Relaxed structures: Sc2InN

Films of Sc2InN with (001) faces were cut to different thicknesses. Each has the bulk's composition, and bare surfaces. Indices refer to the conventional cell of the ordered crystal (Cmcm). The in-plane lattice was held at the bulk's, and all atoms relaxed.

Sc2InN (Cmcm), relaxed in r2SCAN+D3(BJ)-ATM:
{"group": "Cmcm", "cell": {"a": 3.259, "b": 18.146, "c": 4.508}, "sites": [["In", "4c", 0, 0.4537, 0.75], ["N", "4c", 0, 0.2974, 0.25], ["Sc", "4c", 0, 0.1197, 0.75], ["Sc", "4c", 0, 0.286, 0.75]]}

The (001) surface of Sc2InN (Cmcm), 4.5 Å film, relaxed in r2SCAN:
8
Lattice="3.2713 0 0 -1.6356 9.1152 0 0 0 15.2472" pbc="T T F"
In 1.636 0.644 6.252
Sc 1.636 3.934 6.528
N 0 5.436 6.584
Sc 1.636 6.936 6.693
Sc 0 2.18 8.554
N 1.636 3.679 8.663
Sc 0 5.181 8.72
In 0 8.471 8.995

The (001) surface of Sc2InN (Cmcm), 4.5 Å film, relaxed in PBEsol:
8
Lattice="3.2346 0 0 -1.6173 9.0297 0 0 0 15.2472" pbc="T T F"
In 1.617 0.634 6.262
Sc 1.617 3.898 6.53
N 0 5.387 6.583
Sc 1.617 6.866 6.698
Sc 0 2.163 8.549
N 1.617 3.643 8.664
Sc 0 5.132 8.717
In 0 8.395 8.986

The (001) surface of Sc2InN (Cmcm), 4.5 Å film, relaxed in r2SCAN+D3(BJ)-ATM:
8
Lattice="3.2592 0 0 -1.6296 9.0725 0 0 0 15.2472" pbc="T T F"
In 1.63 0.642 6.251
Sc 1.63 3.911 6.527
N 0 5.411 6.582
Sc 1.63 6.91 6.689
Sc 0 2.163 8.558
N 1.63 3.662 8.666
Sc 0 5.161 8.72
In 0 8.43 8.996

The (001) surface of Sc2InN (Cmcm), 6.7 Å film, relaxed in r2SCAN:
12
Lattice="3.2713 0 0 -1.6356 9.1152 0 0 0 17.4943" pbc="T T F"
In 1.636 0.71 6.196
N 0 5.423 6.5
Sc 1.636 3.942 6.591
Sc 1.636 6.925 6.551
Sc 0 2.18 8.747
N 1.636 3.712 8.747
Sc 0 5.267 8.747
In 0 8.415 8.747
Sc 1.636 3.942 10.903
Sc 1.636 6.925 10.943
N 0 5.423 10.994
In 1.636 0.71 11.299

The (001) surface of Sc2InN (Cmcm), 6.7 Å film, relaxed in PBEsol:
12
Lattice="3.2346 0 0 -1.6173 9.0297 0 0 0 17.4943" pbc="T T F"
In 1.617 0.707 6.221
N 0 5.381 6.506
Sc 1.617 6.857 6.546
Sc 1.617 3.9 6.605
Sc 0 2.166 8.747
N 1.617 3.683 8.747
Sc 0 5.221 8.747
In 0 8.314 8.747
Sc 1.617 3.9 10.889
Sc 1.617 6.857 10.949
N 0 5.381 10.989
In 1.617 0.707 11.273

The (001) surface of Sc2InN (Cmcm), 6.7 Å film, relaxed in r2SCAN+D3(BJ)-ATM:
12
Lattice="3.2592 0 0 -1.6296 9.0725 0 0 0 17.4943" pbc="T T F"
In 1.63 0.708 6.199
N 0 5.398 6.502
Sc 1.63 3.918 6.593
Sc 1.63 6.899 6.552
Sc 0 2.163 8.747
N 1.63 3.693 8.747
Sc 0 5.245 8.747
In 0 8.376 8.747
Sc 1.63 3.918 10.902
Sc 1.63 6.899 10.943
N 0 5.398 10.993
In 1.63 0.708 11.295

The (001) surface of Sc2InN (Cmcm), 9.0 Å film, relaxed in r2SCAN:
16
Lattice="3.2713 0 0 -1.6356 9.1152 0 0 0 19.7415" pbc="T T F"
In 1.636 0.692 6.143
N 0 5.431 6.511
Sc 1.636 6.916 6.527
Sc 1.636 3.943 6.586
Sc 0 2.175 8.694
N 1.636 3.7 8.714
In 0 8.346 8.697
Sc 0 5.247 8.778
In 1.636 0.769 11.044
Sc 1.636 3.868 10.963
N 0 5.415 11.027
Sc 1.636 6.94 11.048
Sc 0 2.199 13.215
N 1.636 3.685 13.23
Sc 0 5.173 13.155
In 0 8.423 13.599

The (001) surface of Sc2InN (Cmcm), 9.0 Å film, relaxed in PBEsol:
16
Lattice="3.2346 0 0 -1.6173 9.0297 0 0 0 19.7415" pbc="T T F"
In 1.617 0.687 6.177
N 0 5.384 6.528
Sc 1.617 6.85 6.546
Sc 1.617 3.9 6.604
Sc 0 2.155 8.697
N 1.617 3.662 8.722
In 0 8.254 8.709
Sc 0 5.195 8.784
In 1.617 0.776 11.032
Sc 1.617 3.835 10.957
N 0 5.368 11.02
Sc 1.617 6.875 11.045
Sc 0 5.129 13.137
Sc 0 2.18 13.195
N 1.617 3.646 13.214
In 0 8.343 13.564

The (001) surface of Sc2InN (Cmcm), 9.0 Å film, relaxed in r2SCAN+D3(BJ)-ATM:
16
Lattice="3.2592 0 0 -1.6296 9.0725 0 0 0 19.7415" pbc="T T F"
In 1.63 0.69 6.153
N 0 5.402 6.514
Sc 1.63 6.888 6.531
Sc 1.63 3.917 6.59
Sc 0 2.157 8.699
N 1.63 3.68 8.718
In 0 8.306 8.699
Sc 0 5.224 8.78
In 1.63 0.766 11.042
Sc 1.63 3.848 10.962
N 0 5.392 11.024
Sc 1.63 6.915 11.042
Sc 0 2.184 13.211
N 1.63 3.67 13.227
Sc 0 5.155 13.152
In 0 8.383 13.589

The (001) surface of Sc2InN (Cmcm), 11.2 Å film, relaxed in r2SCAN:
20
Lattice="3.2713 0 0 -1.6356 9.1152 0 0 0 21.9887" pbc="T T F"
In 1.636 0.702 6.139
N 0 5.427 6.5
Sc 1.636 6.914 6.525
Sc 1.636 3.945 6.58
Sc 0 2.184 8.684
N 1.636 3.699 8.718
In 0 8.35 8.675
Sc 0 5.242 8.771
In 1.636 0.842 10.994
Sc 1.636 3.895 10.994
N 0 5.419 10.994
Sc 1.636 6.952 10.994
Sc 0 5.242 13.217
Sc 0 2.184 13.305
N 1.636 3.699 13.271
In 0 8.35 13.314
Sc 1.636 3.945 15.409
N 0 5.427 15.489
Sc 1.636 6.914 15.463
In 1.636 0.702 15.85

The (001) surface of Sc2InN (Cmcm), 11.2 Å film, relaxed in PBEsol:
20
Lattice="3.2346 0 0 -1.6173 9.0297 0 0 0 21.9887" pbc="T T F"
In 1.617 0.7 6.181
N 0 5.382 6.526
Sc 1.617 6.849 6.55
Sc 1.617 3.902 6.606
Sc 0 2.166 8.701
N 1.617 3.664 8.734
In 0 8.258 8.692
Sc 0 5.191 8.785
In 1.617 0.843 10.994
Sc 1.617 3.859 10.994
N 0 5.378 10.994
Sc 1.617 6.888 10.994
Sc 0 5.191 13.203
Sc 0 2.166 13.288
N 1.617 3.664 13.255
In 0 8.258 13.297
Sc 1.617 3.902 15.383
Sc 1.617 6.849 15.439
N 0 5.382 15.462
In 1.617 0.7 15.808

The (001) surface of Sc2InN (Cmcm), 11.2 Å film, relaxed in r2SCAN+D3(BJ)-ATM:
20
Lattice="3.2592 0 0 -1.6296 9.0725 0 0 0 21.9887" pbc="T T F"
In 1.63 0.7 6.151
N 0 5.401 6.507
Sc 1.63 6.888 6.532
Sc 1.63 3.921 6.586
Sc 0 2.167 8.691
N 1.63 3.681 8.724
In 0 8.31 8.682
Sc 0 5.221 8.776
In 1.63 0.839 10.994
Sc 1.63 3.875 10.994
N 0 5.395 10.994
Sc 1.63 6.926 10.994
Sc 0 5.221 13.212
Sc 0 2.167 13.297
N 1.63 3.681 13.265
In 0 8.31 13.306
Sc 1.63 3.921 15.402
N 0 5.401 15.482
Sc 1.63 6.888 15.457
In 1.63 0.7 15.838
